Crystal record: Ga5PAs4 (I-4)

The starting structure is that of GaAs (F-43m), with 1/5 of the As replaced by P in one ordered arrangement.

VASP relaxed the cell in LDA, with PBE PAW potentials (P, Ga_d, As), a 450 eV cutoff, Gaussian smearing of 0.02 eV. That geometry also served for the hybrid HSE06@PBE (GPAW). A copy was also relaxed with the machine-learned potential MACE-MPA-0.

Computing times, on virtual CPUs of a shared server
Method | k-points | One run
LDA (VASP) | 5×5×5 | not given
HSE06@PBE (GPAW) | 3×3×3 | 54 s on 2 CPUs
MACE-MPA-0 | n/a | under 1 s on 1 CPU
One run is the wall time to compute the 10-atom cell from scratch, at fixed geometry with those k-points, plus any analysis of its bands, orbitals and charges, which differs between methods.

The formation energy's elemental references include orthorhombic P.

data_Ga5PAs4
_symmetry_space_group_name_H-M 'I-4'
_symmetry_Int_Tables_number 82
_cell_length_a 8.801
_cell_length_b 8.801
_cell_length_c 5.567
_cell_angle_alpha 90
_cell_angle_beta 90
_cell_angle_gamma 90
loop_
_atom_site_label
_atom_site_fract_x
_atom_site_fract_y
_atom_site_fract_z
P1 0 0 0
Ga1 0.4025 0.3045 0.258
Ga2 0 0.5 0.25
As1 0.6002 0.2019 0.0001

Property | Method and value
Band gap (eV) | LDA gives 0.78, HSE06@PBE gives 1.77
Formation energy (eV/atom) | LDA gives −0.337, MACE-MPA-0 gives −0.372
Volume per atom (Å³) | LDA gives 21.56, MACE-MPA-0 gives 23.02
Bulk modulus (GPa) | MACE-MPA-0 gives 70
Harmonic-mean electron mass (m_e) | LDA gives 0.046
Harmonic-mean hole mass (m_e) | LDA gives 0.11

In LDA the gap is direct; the valence edge is mainly As p; the conduction edge is mainly Ga s and As s.

The measured band gap is 1.62 eV at 300 K (quoted by Dudarev, 2023; on samples of about this composition whose sites are disordered), while HSE06@PBE gives 1.77 eV.

At 0 K, MACE-MPA-0 finds no imaginary vibration in a supercell of 80 atoms.